Relaxed structures: Zr4NbGa3

Films of Zr4NbGa3 with (101) faces were cut to different thicknesses. Each has the bulk's composition, and bare surfaces. The in-plane lattice was held at the bulk's, and all atoms relaxed.

The (101) surface of Zr4NbGa3 (I4/mcm), 4.7 Å film, relaxed in r2SCAN:
16
Lattice="8.0669 -0.0046 0 -0.867 8.0202 0 0 0 16.9383" pbc="T T F"
Zr 1.257 2.248 6.77
Zr -0.497 6.654 7.09
Ga 6.84 1.211 7.171
Ga 5.248 5.045 7.215
Ga 2.706 0.021 7.548
Zr 4.224 2.427 7.503
Nb 2.45 4.958 7.568
Zr 7.404 3.764 8.469
Zr 4.411 7.348 8.469
Zr 0.391 0.669 9.435
Ga 1.909 3.075 9.39
Nb 1.298 6.158 9.37
Ga 6.567 6.066 9.723
Ga 5.842 1.88 9.767
Zr 4.245 4.462 9.848
Zr 3.358 0.848 10.168

The (101) surface of Zr4NbGa3 (I4/mcm), 4.7 Å film, relaxed in PBEsol:
16
Lattice="7.9984 0 0 -0.8551 7.9526 0 0 0 16.9383" pbc="T T F"
Zr 1.257 2.245 6.807
Zr -0.5 6.603 7.11
Ga 6.776 1.209 7.17
Ga 5.203 4.99 7.204
Zr 4.168 2.396 7.532
Ga 1.84 7.945 7.527
Nb 2.439 4.933 7.57
Zr 7.34 3.743 8.472
Zr 4.381 7.282 8.466
Zr 0.409 0.677 9.406
Ga 1.883 3.08 9.411
Nb 1.284 6.092 9.368
Ga 6.518 6.035 9.734
Ga 5.8 1.863 9.768
Zr 4.223 4.422 9.828
Zr 3.32 0.828 10.132

The (101) surface of Zr4NbGa3 (I4/mcm), 7.0 Å film, relaxed in r2SCAN:
24
Lattice="8.0669 -0.0046 0 -0.867 8.0202 0 0 0 19.2875" pbc="T T F"
Zr 1.335 2.128 6.731
Ga 5.078 5.032 7.037
Ga 6.817 1.139 7.106
Zr -0.66 6.701 7.147
Zr 4.173 2.309 7.467
Nb 2.43 5.084 7.502
Ga 1.853 7.889 7.736
Zr 7.362 3.77 8.074
Zr 4.471 7.32 8.674
Ga 1.857 3.174 9.34
Zr 0.401 0.698 9.443
Ga 5.896 1.918 9.644
Nb 1.402 5.9 9.644
Zr 4.403 4.344 9.844
Ga 6.709 6.057 9.948
Zr 3.352 1.083 10.613
Zr 7.581 3.573 11.213
Ga 3.331 6.562 11.551
Zr 6.469 0.247 11.82
Nb 0.481 6.835 11.785
Zr 2.418 3.936 12.14
Ga 5.023 2.751 12.182
Ga 1.013 1.442 12.251
Zr 5.726 5.426 12.557

The (101) surface of Zr4NbGa3 (I4/mcm), 7.0 Å film, relaxed in PBEsol:
24
Lattice="7.9984 0 0 -0.8551 7.9526 0 0 0 19.2875" pbc="T T F"
Zr 1.324 2.124 6.781
Ga 6.733 1.14 7.131
Ga 5.037 5.001 7.054
Zr -0.635 6.64 7.206
Zr 4.11 2.312 7.5
Nb 2.399 5.048 7.506
Ga 1.855 7.824 7.744
Zr 7.301 3.762 8.116
Zr 4.423 7.248 8.687
Ga 1.85 3.147 9.344
Zr 0.395 0.698 9.44
Ga 5.837 1.894 9.644
Nb 1.392 5.85 9.644
Zr 4.374 4.308 9.848
Ga 6.654 6.016 9.943
Zr 3.313 1.061 10.6
Zr 7.538 3.549 11.171
Ga 3.305 6.521 11.543
Zr 6.437 0.222 11.788
Nb 0.487 6.766 11.782
Zr 2.394 3.92 12.081
Ga 1.013 1.43 12.233
Ga 4.991 2.704 12.156
Zr 5.693 5.384 12.506

The (101) surface of Zr4NbGa3 (I4/mcm), 9.4 Å film, relaxed in r2SCAN:
32
Lattice="8.0669 -0.0046 0 -0.867 8.0202 0 0 0 21.6366" pbc="T T F"
Zr 1.41 2.156 6.731
Ga 5.147 5.064 7.002
Ga 6.899 1.225 7.106
Zr -0.586 6.746 7.176
Zr 4.27 2.339 7.398
Nb 2.488 5.097 7.418
Ga 1.914 7.918 7.708
Zr 7.429 3.867 8.158
Zr 4.557 7.349 8.564
Ga 1.947 3.252 9.291
Zr 0.473 0.785 9.444
Ga 5.943 1.966 9.607
Nb 1.442 5.946 9.599
Zr 4.464 4.447 9.832
Ga 6.772 6.108 10.023
Zr 3.411 1.035 10.354
Zr 7.545 3.607 11.283
Ga 3.317 6.553 11.614
Zr 6.493 0.194 11.805
Ga 5.013 2.675 12.03
Nb 0.58 6.72 12.037
Zr 2.416 3.861 12.192
Ga 0.943 1.394 12.345
Zr 5.532 5.313 13.072
Zr 3.527 0.774 13.478
Ga 0.109 4.749 13.928
Zr 6.687 2.302 14.238
Nb -0.466 7.569 14.218
Ga 4.057 3.416 14.531
Zr 2.608 5.92 14.461
Ga 4.942 7.598 14.634
Zr 1.48 2.49 14.906

The (101) surface of Zr4NbGa3 (I4/mcm), 9.4 Å film, relaxed in PBEsol:
32
Lattice="7.9984 0 0 -0.8551 7.9526 0 0 0 21.6366" pbc="T T F"
Zr 1.377 2.141 6.794
Ga 5.061 5.013 7.04
Ga 6.795 1.211 7.142
Zr -0.608 6.671 7.265
Zr 4.183 2.315 7.445
Nb 2.411 5.056 7.448
Ga 1.889 7.842 7.736
Zr 7.349 3.843 8.184
Zr 4.489 7.274 8.619
Ga 1.903 3.224 9.325
Zr 0.447 0.764 9.456
Ga 5.878 1.95 9.616
Nb 1.421 5.896 9.616
Zr 4.415 4.394 9.835
Ga 6.699 6.046 10.064
Zr 3.36 1.043 10.37
Zr 7.506 3.566 11.267
Ga 3.312 6.515 11.572
Zr 6.451 0.215 11.801
Ga 4.987 2.659 12.02
Nb 0.591 6.666 12.02
Zr 2.42 3.845 12.181
Ga 0.964 1.385 12.311
Zr 5.522 5.287 13.017
Zr 3.517 0.766 13.453
Ga 0.124 4.719 13.901
Zr 6.683 2.294 14.192
Nb -0.398 7.506 14.189
Zr 2.621 5.89 14.372
Ga 4.071 3.398 14.495
Ga 4.95 7.549 14.596
Zr 1.49 2.467 14.843

The (101) surface of Zr4NbGa3 (I4/mcm), 11.7 Å film, relaxed in r2SCAN:
40
Lattice="8.0669 -0.0046 0 -0.867 8.0202 0 0 0 23.9858" pbc="T T F"
Zr 1.363 2.099 6.698
Ga 5.096 5.024 6.995
Ga 6.852 1.171 7.11
Zr -0.661 6.711 7.178
Zr 4.223 2.29 7.397
Nb 2.43 5.067 7.432
Ga 1.865 7.888 7.707
Zr 7.413 3.818 8.086
Zr 4.507 7.31 8.624
Ga 1.898 3.209 9.286
Zr 0.432 0.726 9.448
Ga 5.911 1.937 9.586
Nb 1.407 5.899 9.59
Zr 4.427 4.395 9.779
Ga 6.748 6.056 10.031
Zr 3.354 1.037 10.406
Zr 7.619 3.547 11.21
Ga 3.26 6.546 11.581
Zr 6.445 0.227 11.783
Ga 5.027 2.686 11.993
Nb 0.55 6.687 11.993
Zr 2.43 3.833 12.202
Ga 0.987 1.347 12.405
Zr 5.606 5.355 12.776
Zr 3.566 0.846 13.579
Ga 0.127 4.763 13.955
Zr 6.79 2.272 14.207
Ga 4.187 3.486 14.399
Nb -0.326 7.456 14.396
Zr 2.702 5.928 14.538
Ga 5.014 7.651 14.7
Zr 1.613 2.668 15.361
Zr 5.897 5.18 15.899
Ga 2.47 0.104 16.279
Nb 7.672 0.359 16.554
Zr 4.719 1.844 16.589
Zr 0.703 5.486 16.808
Ga 3.325 4.339 16.875
Ga 7.344 3.005 16.99
Zr 3.967 7 17.287

The (101) surface of Zr4NbGa3 (I4/mcm), 11.7 Å film, relaxed in PBEsol:
40
Lattice="7.9984 0 0 -0.8551 7.9526 0 0 0 23.9858" pbc="T T F"
Zr 1.347 2.105 6.78
Ga 5.038 4.984 7.039
Ga 6.762 1.174 7.159
Zr -0.657 6.647 7.278
Zr 4.146 2.284 7.456
Nb 2.387 5.042 7.477
Ga 1.855 7.822 7.743
Zr 7.347 3.801 8.137
Zr 4.456 7.248 8.671
Ga 1.88 3.19 9.333
Zr 0.423 0.727 9.47
Ga 5.853 1.926 9.609
Nb 1.4 5.861 9.623
Zr 4.394 4.366 9.802
Ga 6.688 6.013 10.068
Zr 3.316 1.029 10.427
Zr 7.558 3.521 11.217
Ga 3.253 6.507 11.583
Zr 6.413 0.233 11.791
Ga 4.985 2.666 11.993
Nb 0.564 6.648 11.993
Zr 2.414 3.826 12.195
Ga 0.99 1.354 12.402
Zr 5.561 5.316 12.769
Zr 3.536 0.831 13.559
Ga 0.132 4.717 13.918
Zr 6.739 2.26 14.183
Ga 4.157 3.45 14.377
Nb -0.308 7.396 14.362
Zr 2.69 5.875 14.516
Ga 4.983 7.587 14.653
Zr 1.599 2.63 15.315
Zr 5.861 5.136 15.849
Ga 2.448 0.106 16.243
Nb 7.625 0.337 16.509
Zr 4.695 1.791 16.53
Zr 0.693 5.434 16.707
Ga 3.312 4.273 16.827
Ga 7.284 2.967 16.946
Zr 3.961 6.942 17.206
